Crystal record: Fe2PtCo9 (P4/mmm)

This crystal was built from Fe2PtNi9 (P4/mmm; itself made from Ni3Fe by substitution) by replacing Ni by Co.

The geometry is from LDA (VASP, 500 eV cutoff) under symmetry constraints. Single-point runs followed with all-electron WC (FLEUR). Values from the machine-learned potential MACE-MPA-0 follow a separate relaxation.

Computing times, on virtual CPUs of a shared server
Method | k-points | One run
LDA (VASP) | 10×10×3 | not given
WC (FLEUR) | 10×10×3 | 9.8 min on 8 CPUs
MACE-MPA-0 | n/a | under 1 s on 1 CPU
One run is the wall time to compute the 12-atom cell from scratch, at fixed geometry with those k-points, plus any analysis of its bands, orbitals and charges, which differs between methods.

The density of states is a broadened average over interpolated bands, and can be 20% or more from the value at the Fermi level itself. The spins were started parallel, and another order may lie lower.

Formation energy (eV/atom): LDA gives 0.023, MACE-MPA-0 gives 0.008
Spin moment per atom (μB): LDA gives 1.42, WC gives 1.57
Volume per atom (Å³): LDA gives 10.51, MACE-MPA-0 gives 11.61
Bulk modulus (GPa): MACE-MPA-0 gives 176
Density of states within 0.4 eV of E_F (states/eV per atom): LDA gives 1.49, WC gives 1.26

It has no band gap in LDA, and the states at the Fermi level are mainly Co d. In Quantum ESPRESSO, LDA gives a spin moment per atom of 1.59 μB and a density of states within 0.4 eV of E_F of 1.24 states/eV per atom.

At 0 K, MACE-MPA-0 finds no imaginary vibration in a supercell of 48 atoms. In LDA it is unstable against its elements.

{"space_group": "P4/mmm (No. 123)", "abc_angstrom": [3.483, 3.483, 10.397], "angles": [90, 90, 90], "sites": [["Fe", "2g", 0, 0, 0.3394], ["Co", "2e", 0, 0.5, 0.5], ["Co", "2h", 0.5, 0.5, 0.3375], ["Co", "4i", 0, 0.5, 0.1759], ["Co", "1c", 0.5, 0.5, 0], ["Pt", "1a", 0, 0, 0]]}